Relaxed structures: InAl5N6

In InAl5N6, a fraction x of the Al atoms was replaced by B. Every composition used one cell of 12 atoms with 5 of these sites, and the atoms and the lattice relaxed.

InAl5N6 (Cm), relaxed in PBEsol (Quantum ESPRESSO):
{"group": "Cm", "cell": {"a": 11.667, "b": 3.171, "c": 7.528, "beta": 104.64}, "sites": [["Al", "2a", 0.1126, 0.5, 0.7153], ["Al", "2a", 0.225, 0, 0.4493], ["Al", "2a", 0.2804, 0, 0.0557], ["Al", "2a", 0.3859, 0.5, 0.771], ["Al", "2a", 0.4404, 0.5, 0.3982], ["In", "2a", 0.054, 0.5, 0.1104], ["N", "2a", 0.0959, 0, 0.5674], ["N", "2a", 0.1698, 0, 0.1949], ["N", "2a", 0.2633, 0.5, 0.9032], ["N", "2a", 0.3148, 0.5, 0.5194], ["N", "2a", 0.4192, 0, 0.2532], ["N", "2a", 0.4787, 0, 0.8219]]}

InAl4BN6 (Cm), unstable to distortion according to a learned potential, relaxed in PBEsol (Quantum ESPRESSO):
{"group": "Cm", "cell": {"a": 11.46, "b": 3.091, "c": 7.297, "beta": 104.94}, "sites": [["Al", "2a", 0.1146, 0.5, 0.7193], ["Al", "2a", 0.226, 0, 0.446], ["Al", "2a", 0.3841, 0.5, 0.7833], ["Al", "2a", 0.4336, 0.5, 0.3882], ["B", "2a", 0.2811, 0, 0.0725], ["In", "2a", 0.0583, 0.5, 0.1098], ["N", "2a", 0.0934, 0, 0.5566], ["N", "2a", 0.1837, 0, 0.1821], ["N", "2a", 0.2656, 0.5, 0.9301], ["N", "2a", 0.3143, 0.5, 0.5234], ["N", "2a", 0.4063, 0, 0.2282], ["N", "2a", 0.479, 0, 0.8204]]}

InAl2B3N6 (Cm), unstable to distortion according to a learned potential, relaxed in PBEsol (Quantum ESPRESSO):
{"group": "Cm", "cell": {"a": 11.055, "b": 2.871, "c": 6.824, "beta": 104.72}, "sites": [["Al", "2a", 0.3814, 0.5, 0.7745], ["Al", "2a", 0.4369, 0.5, 0.4012], ["B", "2a", 0.1183, 0.5, 0.7176], ["B", "2a", 0.2223, 0, 0.4514], ["B", "2a", 0.2748, 0, 0.0744], ["In", "2a", 0.0586, 0.5, 0.1045], ["N", "2a", 0.113, 0, 0.5764], ["N", "2a", 0.1866, 0, 0.2164], ["N", "2a", 0.2513, 0.5, 0.9183], ["N", "2a", 0.2975, 0.5, 0.5104], ["N", "2a", 0.4059, 0, 0.2233], ["N", "2a", 0.4933, 0, 0.7915]]}

InAlB4N6 (Cm), relaxed in PBEsol (Quantum ESPRESSO):
{"group": "Cm", "cell": {"a": 10.641, "b": 2.762, "c": 6.668, "beta": 104.31}, "sites": [["Al", "2a", 0.1144, 0.5, 0.7094], ["B", "2a", 0.2258, 0, 0.4424], ["B", "2a", 0.2897, 0, 0.0805], ["B", "2a", 0.3767, 0.5, 0.7643], ["B", "2a", 0.4344, 0.5, 0.3991], ["In", "2a", 0.0519, 0.5, 0.1095], ["N", "2a", 0.0924, 0, 0.5262], ["N", "2a", 0.1924, 0, 0.2085], ["N", "2a", 0.2786, 0.5, 0.9274], ["N", "2a", 0.3123, 0.5, 0.5246], ["N", "2a", 0.4131, 0, 0.2681], ["N", "2a", 0.4583, 0, 0.7998]]}

InB5N6 (Cm), relaxed in PBEsol (Quantum ESPRESSO):
{"group": "Cm", "cell": {"a": 11.635, "b": 2.61, "c": 6.212, "beta": 96.04}, "sites": [["B", "2a", 0.0674, 0.5, 0.6416], ["B", "2a", 0.2273, 0, 0.4724], ["B", "2a", 0.2774, 0, 0.0403], ["B", "2a", 0.3843, 0.5, 0.7625], ["B", "2a", 0.3943, 0.5, 0.3749], ["In", "2a", 0.0617, 0.5, 0.1001], ["N", "2a", 0.1196, 0, 0.5964], ["N", "2a", 0.197, 0, 0.2136], ["N", "2a", 0.3046, 0.5, 0.528], ["N", "2a", 0.3077, 0.5, 0.9465], ["N", "2a", 0.4348, 0, 0.3115], ["N", "2a", 0.464, 0, 0.7721]]}
